Relaxed structures: S

In pure S, one S atom in 27 (site 1 of 2) was replaced by Be, Mg or Pb. All runs used one cell of 27 atoms, in which the atoms and the lattice relaxed.

S (P32), relaxed in r2SCAN+D3(BJ)-ATM (our DFT code):
{"group": "P3_2", "cell": {"a": 7.598, "c": 4.369}, "sites": [["S", "3a", 0.1118, 0, 0.6668], ["S", "3a", 0.2335, 0.686, 0.0922], ["S", "3a", 0.5474, 0.3137, 0.241]]}

S (P32), relaxed in rev-vdW-DF2 (CP2K):
{"group": "P3_2", "cell": {"a": 7.445, "c": 4.418}, "sites": [["S", "3a", 0.1168, 0.1167, 0.3338], ["S", "3a", 0.2288, 0.5431, 0.9016], ["S", "3a", 0.5434, 0.2282, 0.7645]]}

Be substituting for S (site 1 of 2) in S (P32), 1 in 27, relaxed in r2SCAN+D3(BJ) (our DFT code):
27
Lattice="7.6408 -0.0463 4.3925 -3.8066 6.4585 4.2997 -3.8131 -6.5652 4.4481" pbc="T T T"
S -0.482 0.983 1.315
Be -0.304 -0.022 2.927
S -3.141 1.612 3.789
S -0.456 -1.046 4.529
S 3.119 -1.897 4.946
S -0.735 4.58 4.898
S -0.761 -4.721 5.317
S 3.081 1.841 5.269
S -4.543 1.868 5.272
S -0.302 0.594 5.849
S 0.739 4.77 6.318
S -3.121 -1.84 6.428
S 4.539 -1.727 6.43
S -3.579 2.946 6.739
S 4.006 2.953 6.738
S 0.13 -3.576 6.786
S 0.947 -0.097 7.303
S 0.222 3.423 7.788
S -3.721 -3.171 7.877
S 3.982 -3.105 7.855
S 0.686 -4.92 8.236
S -3.105 1.554 8.184
S 3.526 5.748 8.699
S -0.336 -0.841 8.773
S 3.094 -1.984 9.343
S -0.332 0.62 10.22
S 0.955 -0.12 11.688

Be substituting for S (site 1 of 2) in S (P32), 1 in 27, relaxed in rVV10 (our DFT code):
27
Lattice="7.5971 -0.0437 4.4551 -3.7831 6.418 4.3613 -3.792 -6.5237 4.5092" pbc="T T T"
S -0.462 0.972 1.348
Be -0.262 -0.035 2.964
S -3.155 1.567 3.843
S -0.429 -1.05 4.579
S 3.065 -1.876 5.026
S -0.752 4.538 4.965
S 3.025 1.853 5.341
S -0.776 -4.691 5.382
S -4.553 1.911 5.352
S -0.307 0.621 5.929
S 0.728 4.772 6.415
S -3.097 -1.794 6.519
S 4.512 -1.691 6.529
S -3.507 2.955 6.834
S 4.005 2.953 6.827
S 0.169 -3.557 6.876
S 0.959 -0.082 7.407
S 0.219 3.393 7.909
S -3.655 -3.171 7.989
S 3.966 -3.1 7.973
S -3.083 1.509 8.289
S 0.668 -4.936 8.353
S 3.513 5.677 8.816
S -0.354 -0.85 8.893
S 3.045 -1.97 9.484
S -0.354 0.633 10.364
S 0.972 -0.118 11.845

Be substituting for S (site 1 of 2) in S (P32), 1 in 27, relaxed in r2SCAN+D3(BJ)-ATM (our DFT code):
27
Lattice="7.6899 -0.05 4.3931 -3.8336 6.4997 4.2996 -3.8368 -6.6081 4.4525" pbc="T T T"
S -0.491 0.984 1.317
Be -0.315 -0.023 2.929
S -3.168 1.623 3.788
S -0.463 -1.05 4.531
S -0.734 4.608 4.898
S 3.149 -1.908 4.95
S -0.761 -4.748 5.319
S -4.571 1.878 5.271
S 3.106 1.858 5.269
S -0.299 0.59 5.85
S 0.739 4.791 6.319
S -3.142 -1.858 6.432
S 4.573 -1.753 6.435
S -3.607 2.957 6.739
S 4.034 2.965 6.74
S 0.131 -3.603 6.789
S 0.948 -0.101 7.305
S 0.216 3.447 7.79
S -3.75 -3.185 7.881
S 4 -3.128 7.86
S 0.686 -4.949 8.239
S -3.132 1.564 8.185
S 3.551 5.786 8.701
S -0.333 -0.845 8.777
S 3.12 -2 9.348
S -0.332 0.614 10.225
S 0.954 -0.123 11.695

Be substituting for S (site 1 of 2) in S (P32), 1 in 27, relaxed in HSE06+D3(BJ) (our DFT code):
27
Lattice="7.5362 -0.0532 4.3442 -3.7569 6.3902 4.2457 -3.7606 -6.5057 4.4097" pbc="T T T"
S -0.47 0.984 1.287
Be -0.315 -0.012 2.898
S -3.093 1.579 3.735
S -0.444 -1.046 4.488
S -0.746 4.513 4.845
S 3.07 -1.889 4.904
S -4.485 1.849 5.207
S 3.015 1.825 5.206
S -0.76 -4.679 5.256
S -0.323 0.586 5.79
S 0.722 4.737 6.25
S -3.077 -1.813 6.374
S 4.482 -1.7 6.373
S 0.142 -3.558 6.715
S -3.51 2.908 6.66
S 3.965 2.917 6.655
S 0.937 -0.104 7.231
S 0.239 3.383 7.706
S -3.655 -3.156 7.803
S 3.95 -3.086 7.779
S 0.658 -4.915 8.148
S -3.058 1.51 8.085
S 3.455 5.677 8.594
S -0.333 -0.851 8.676
S 3.041 -1.988 9.252
S -0.33 0.608 10.114
S 0.945 -0.135 11.556

Mg substituting for S (site 1 of 2) in S (P32), 1 in 27, relaxed in r2SCAN+D3(BJ) (our DFT code):
27
Lattice="7.6322 0.0334 4.3437 -3.7744 6.5707 4.3226 -3.8147 -6.573 4.2924" pbc="T T T"
S -0.1 1.182 1.53
Mg 1.392 -0.032 3.027
S -3.094 1.478 3.714
S 3.511 1.445 3.87
S -0.24 -1.251 4.352
S -3.958 6.151 4.547
S -1.056 4.228 4.627
S -0.852 -4.755 5.02
S 2.986 -2.05 5.001
S -4.482 1.936 5.165
S 2.734 2.407 5.512
S -0.147 0.413 5.57
S -0.239 5.203 6.238
S 4.601 -1.638 6.271
S -3.26 -1.324 6.261
S -0.264 -3.606 6.607
S -3.497 3.008 6.62
S 4.306 3.015 6.671
S 1.001 -0.096 7.219
S -3.299 -2.807 7.686
S -0.002 3.627 7.668
S 4.198 -2.957 7.784
S -2.971 1.671 8.087
S -0.36 -0.704 8.673
S 3.075 -1.889 9.146
S -0.37 0.785 10.092
S 0.987 0.109 11.533

Mg substituting for S (site 1 of 2) in S (P32), 1 in 27, relaxed in rVV10 (our DFT code):
27
Lattice="7.5675 0.0254 4.4394 -3.7601 6.5108 4.4371 -3.7613 -6.4611 4.3611" pbc="T T T"
S -0.086 1.116 1.594
Mg 1.432 -0.091 3.112
S -3.082 1.504 3.804
S 3.546 1.408 3.931
S -0.278 -1.173 4.521
S -1.016 4.077 4.773
S 3.013 -2.11 5.046
S -0.801 -4.683 5.078
S -4.486 1.998 5.276
S 2.692 2.333 5.597
S -0.236 0.489 5.784
S 4.535 -1.523 6.412
S -3.357 -1.213 6.359
S -0.162 5.157 6.354
S -0.212 -3.485 6.667
S -3.481 3.096 6.749
S 4.238 3.027 6.804
S 0.957 -0.053 7.434
S -3.219 -2.729 7.798
S 0.21 3.596 7.832
S 4.194 -2.896 7.941
S -2.893 1.719 8.207
S -0.417 -0.672 8.918
S 3.554 6.055 9.116
S 2.958 -1.908 9.311
S -0.398 0.834 10.366
S 0.964 0.099 11.82

Mg substituting for S (site 1 of 2) in S (P32), 1 in 27, relaxed in r2SCAN+D3(BJ)-ATM (our DFT code):
27
Lattice="7.6854 0.0367 4.3458 -3.795 6.6105 4.3193 -3.8418 -6.6176 4.2907" pbc="T T T"
S -0.083 1.2 1.531
Mg 1.393 -0.027 3.029
S -3.109 1.489 3.703
S 3.517 1.452 3.868
S -0.228 -1.267 4.345
S -3.966 6.204 4.548
S -1.06 4.26 4.626
S -0.86 -4.791 5.012
S 3.002 -2.057 5.014
S -4.497 1.94 5.157
S 2.754 2.421 5.511
S -0.133 0.399 5.561
S -0.257 5.238 6.242
S 4.631 -1.653 6.273
S -3.278 -1.334 6.266
S -0.286 -3.643 6.604
S -3.514 3.015 6.613
S 4.337 3.026 6.66
S 1.013 -0.104 7.214
S -3.321 -2.816 7.693
S -0.024 3.659 7.672
S 4.235 -2.968 7.79
S -2.991 1.68 8.084
S -0.349 -0.706 8.67
S 3.112 -1.898 9.152
S -0.358 0.784 10.086
S 1.001 0.112 11.529

Mg substituting for S (site 1 of 2) in S (P32), 1 in 27, relaxed in HSE06+D3(BJ) (our DFT code):
27
Lattice="7.4654 0.0214 4.2932 -3.6938 6.4976 4.258 -3.7334 -6.5233 4.2638" pbc="T T T"
S -0.13 1.17 1.507
Mg 1.36 -0.042 2.982
S -3.012 1.461 3.67
S 3.49 1.422 3.812
S -0.258 -1.249 4.303
S -1.039 4.165 4.573
S 2.93 -2.022 4.94
S -0.821 -4.729 4.986
S -4.405 1.894 5.106
S 2.663 2.353 5.438
S -0.174 0.41 5.514
S 4.507 -1.624 6.218
S -3.191 -1.338 6.2
S -0.186 5.134 6.157
S -3.441 2.984 6.541
S -0.193 -3.595 6.569
S 4.201 2.987 6.601
S 0.971 -0.108 7.144
S -3.229 -2.824 7.598
S 0.068 3.586 7.561
S 4.094 -2.966 7.7
S -2.892 1.647 7.985
S -0.384 -0.725 8.573
S 3.539 6.087 8.766
S 2.976 -1.91 9.046
S -0.391 0.756 9.987
S 0.949 0.064 11.405
